PtSiSe2TeS (Cm)

This crystal was modelled from PtSiSe2Te2 (C2/m; itself made from PtTe2 by substitution) by making a 1 + 1 superlattice of Te and S (100) planes.

How was it computed?
Structure relaxed by PBE+D3(BJ) in the program VASP. Relaxed separately: the machine-learned potential PET-MAD-S 1.6+D3(BJ).

Computing times, on virtual CPUs of a shared server
Method | k-points | One run
PBE+D3(BJ) (VASP) | 6×5×6 | 93 s on 1 CPU
revTPSS (VASP) | 6×5×6 | 3.9 min on 1 CPU
PET-MAD-S 1.6+D3(BJ) | n/a | under 1 s on 1 CPU
One run is the wall time to compute the 6-atom cell from scratch, at fixed geometry with those k-points, plus any analysis of its bands, orbitals and charges, which differs between methods.

The formation energy's elemental references include the S8 molecule. A review of the runs doubts the band gap from optB88-vdW (CP2K), as the k-points may have missed a band edge, or a crossing of bands.

Where are the atoms?
The crystal is monoclinic (Cm). Its primitive cell in extended XYZ format, in Å:
6
Lattice="3.6274 0 0 0 6.2599 -0.0875 1.8137 -3.0728 5.5849" pbc="T T T"
Si 3.627 0.147 5.455
Se 3.627 4.168 1.301
Se 1.814 -1.008 4.133
S 3.627 2.05 4.218
Te 1.814 1.112 1.467
Pt 1.814 3.15 5.459

Si has 1 S at 2.27, 4 Se at 2.50 to 2.52 and 1 Te at 2.64 Å.

What does the calculation predict?
Property | Method and value
Formation energy (eV/atom) | PBE+D3(BJ) gives −0.391, PET-MAD-S 1.6+D3(BJ) gives −0.434
Volume per atom (Å³) | PBE+D3(BJ) gives 20.97, PET-MAD-S 1.6+D3(BJ) gives 21.70
Bulk modulus (GPa) | PET-MAD-S 1.6+D3(BJ) gives 45

It has no band gap in PBE+D3(BJ). Local-orbital optB88-vdW in the program CP2K disagrees on the band gap, giving 0.33 eV.

What is known of its stability?
At 0 K, PET-MAD-S 1.6+D3(BJ) finds no imaginary vibration in a supercell of 48 atoms.